Relaxed structures: CoNiCu2

Biaxial strain was applied to CoNiCu2 in the (0001) plane. Positive strain is tensile. The atoms and the rest of the lattice relaxed, so that the only stress is the imposed one.

CoNiCu2 (P3m1), spin-polarized, relaxed in PBE (VASP):
{"group": "P3m1", "cell": {"a": 2.515, "c": 8.344}, "sites": [["Co", "1a", 0, 0, 0.8682], ["Cu", "1a", 0, 0, 0.3788], ["Cu", "1c", "2/3", "1/3", 0.122], ["Ni", "1c", "2/3", "1/3", 0.631]]}

CoNiCu2 (P3m1), -1% biaxial strain in the (0001) plane, spin-polarized, relaxed in PBE (VASP):
{"group": "P3m1", "cell": {"a": 2.49, "c": 8.397}, "sites": [["Co", "1a", 0, 0, 0.8684], ["Cu", "1a", 0, 0, 0.3787], ["Cu", "1c", "2/3", "1/3", 0.122], ["Ni", "1c", "2/3", "1/3", 0.6309]]}

CoNiCu2 (P3m1), -2% biaxial strain in the (0001) plane, spin-polarized, relaxed in PBE (VASP):
{"group": "P3m1", "cell": {"a": 2.465, "c": 8.451}, "sites": [["Co", "1a", 0, 0, 0.8685], ["Cu", "1a", 0, 0, 0.3787], ["Cu", "1c", "2/3", "1/3", 0.1221], ["Ni", "1c", "2/3", "1/3", 0.6308]]}

CoNiCu2 (P3m1), -3% biaxial strain in the (0001) plane, spin-polarized, relaxed in PBE (VASP):
{"group": "P3m1", "cell": {"a": 2.44, "c": 8.504}, "sites": [["Co", "1a", 0, 0, 0.8686], ["Cu", "1a", 0, 0, 0.3786], ["Cu", "1c", "2/3", "1/3", 0.1222], ["Ni", "1c", "2/3", "1/3", 0.6306]]}

CoNiCu2 (P3m1), -3% biaxial strain in the (0001) plane, other dimensions held, spin-polarized, relaxed in PBE (VASP):
{"group": "P3m1", "cell": {"a": 2.44, "c": 8.344}, "sites": [["Co", "1a", 0, 0, 0.8691], ["Cu", "1a", 0, 0, 0.3783], ["Cu", "1c", "2/3", "1/3", 0.1225], ["Ni", "1c", "2/3", "1/3", 0.6302]]}
